Hexagonal Ge3Sn3P2N6 from first principles

Ge3Sn3P2N6 was derived from Ge3Si3N8 (P-6; itself made from Si3N4 by substitution) by replacing Si by Sn, then replacing 25% of the N by P in an ordered pattern.

How was it computed?
Structure relaxed by PBE in the program VASP. Relaxed separately: the machine-learned potential PET-MAD-S 1.6.

Computing times, on virtual CPUs of a shared server
Method | k-points | One run
PBE (VASP) | 4×4×9 | 3.5 min on 2 CPUs
PET-MAD-S 1.6 | n/a | under 1 s on 1 CPU
One run is the wall time to compute the 14-atom cell from scratch, at fixed geometry with those k-points, plus any analysis of its bands, orbitals and charges, which differs between methods.

A machine-learned potential finds that this structure, once disturbed, distorts and gains at least 24 meV per atom. The density of states is a broadened average over interpolated bands, and can be 20% or more from the value at the Fermi level itself. The formation energy's elemental references include orthorhombic P.

Where are the atoms?
The crystal is hexagonal (P-6). Its primitive cell in extended XYZ format, in Å:
14
Lattice="4.6981 -8.1374 0 4.6981 8.1374 0 0 0 3.3015" pbc="T T T"
P 4.698 -2.712 1.651
P 4.698 2.712 0
N 5.901 5.511 1.651
N 2.577 0.001 0
N 3.41 5.905 0
N 1.673 2.355 1.651
N 8.107 2.231 0
N 6.521 0.271 1.651
Sn 2.719 -1.181 1.651
Sn 4.362 -5.192 1.651
Sn 7.013 -1.764 1.651
Ge 2.507 1.863 0
Ge 5.058 5.035 0
Ge 6.53 1.239 0

What does the calculation predict?
Method | Formation energy (eV/atom) | Volume per atom (Å³) | Bulk modulus (GPa) | Density of states within 0.4 eV of E_F (states/eV per atom)
PBE | 0.291 | 18.03 | n/a | 0.18
PET-MAD-S 1.6 | 0.177 | 17.34 | 89 | n/a

It has no band gap in PBE.

What is known of its stability?
At 0 K, PET-MAD-S 1.6 finds it unstable, with imaginary vibration at the zone centre (down to 75i cm⁻¹). In PBE it is unstable against its elements.